Relaxed structures: MgLu2S4

In MgLu2S4, every Mg atom was replaced by Zn or Cd. Each began in the structure of MgLu2S4, and the atoms and the lattice relaxed within its symmetry.

MgLu2S4 (Fd-3m), relaxed in PBEsol (GPAW):
{"group": "Fd-3m", "origin": 2, "cell": {"a": 10.873}, "sites": [["Lu", "16c", 0, 0, 0], ["Mg", "8b", 0.125, 0.125, 0.625], ["S", "32e", 0.0059, 0.0059, 0.2441]]}

CdLu2S4 (Fd-3m), relaxed in PBEsol (GPAW):
{"group": "Fd-3m", "origin": 2, "cell": {"a": 10.955}, "sites": [["Cd", "8b", 0.125, 0.125, 0.625], ["Lu", "16c", 0, 0, 0], ["S", "32e", 0.0078, 0.0078, 0.2422]]}

CdLu2S4 (Fd-3m), held on the lattice of MgLu2S4, relaxed in PBEsol (GPAW):
{"group": "Fd-3m", "origin": 2, "cell": {"a": 10.873}, "sites": [["Cd", "8b", 0.125, 0.125, 0.625], ["Lu", "16c", 0, 0, 0], ["S", "32e", 0.0075, 0.0075, 0.2425]]}
